Relaxed structures: ZrTiSi

In ZrTiSi, every Zr atom was replaced by Nb, Hf or Ta. Each began in the structure of ZrTiSi, and the atoms and the lattice relaxed within its symmetry.

ZrTiSi (I4/mmm), relaxed in mBEEF (VASP):
{"group": "I4/mmm", "cell": {"a": 3.764, "c": 14.707}, "sites": [["Si", "4e", 0, 0, 0.3696], ["Ti", "4c", 0, 0.5, 0], ["Zr", "4e", 0, 0, 0.1785]]}

ZrTiSi (I4/mmm), relaxed in HISS (our DFT code):
{"group": "I4/mmm", "cell": {"a": 3.773, "c": 14.615}, "sites": [["Si", "4e", 0, 0, 0.3709], ["Ti", "4c", 0, 0.5, 0], ["Zr", "4e", 0, 0, 0.1778]]}

NbTiSi (I4/mmm), relaxed in mBEEF (VASP):
{"group": "I4/mmm", "cell": {"a": 3.607, "c": 14.338}, "sites": [["Nb", "4e", 0, 0, 0.1816], ["Si", "4e", 0, 0, 0.3657], ["Ti", "4c", 0, 0.5, 0]]}

HfTiSi (I4/mmm), relaxed in mBEEF (VASP):
{"group": "I4/mmm", "cell": {"a": 3.725, "c": 14.508}, "sites": [["Hf", "4e", 0, 0, 0.1791], ["Si", "4e", 0, 0, 0.3679], ["Ti", "4c", 0, 0.5, 0]]}

TaTiSi (I4/mmm), relaxed in mBEEF (VASP):
{"group": "I4/mmm", "cell": {"a": 3.591, "c": 14.235}, "sites": [["Si", "4e", 0, 0, 0.3657], ["Ta", "4e", 0, 0, 0.1823], ["Ti", "4c", 0, 0.5, 0]]}

TaTiSi (I4/mmm), relaxed in HISS (our DFT code):
{"group": "I4/mmm", "cell": {"a": 3.603, "c": 14.204}, "sites": [["Si", "4e", 0, 0, 0.3673], ["Ta", "4e", 0, 0, 0.1817], ["Ti", "4c", 0, 0.5, 0]]}

NbTiSi (I4/mmm), held on the lattice of ZrTiSi, relaxed in r2SCAN (our DFT code):
{"group": "I4/mmm", "cell": {"a": 3.779, "c": 14.757}, "sites": [["Nb", "4e", 0, 0, 0.1793], ["Si", "4e", 0, 0, 0.3658], ["Ti", "4c", 0, 0.5, 0]]}

NbTiSi (I4/mmm), held on the lattice of ZrTiSi, relaxed in PBEsol (our DFT code):
{"group": "I4/mmm", "cell": {"a": 3.735, "c": 14.678}, "sites": [["Nb", "4e", 0, 0, 0.1801], ["Si", "4e", 0, 0, 0.3659], ["Ti", "4c", 0, 0.5, 0]]}

NbTiSi (I4/mmm), held on the lattice of ZrTiSi, relaxed in mBEEF (VASP):
{"group": "I4/mmm", "cell": {"a": 3.764, "c": 14.707}, "sites": [["Nb", "4e", 0, 0, 0.1802], ["Si", "4e", 0, 0, 0.3655], ["Ti", "4c", 0, 0.5, 0]]}

NbTiSi (I4/mmm), held on the lattice of ZrTiSi, relaxed in HSE06 (our DFT code):
{"group": "I4/mmm", "cell": {"a": 3.771, "c": 14.686}, "sites": [["Nb", "4e", 0, 0, 0.1795], ["Si", "4e", 0, 0, 0.3663], ["Ti", "4c", 0, 0.5, 0]]}
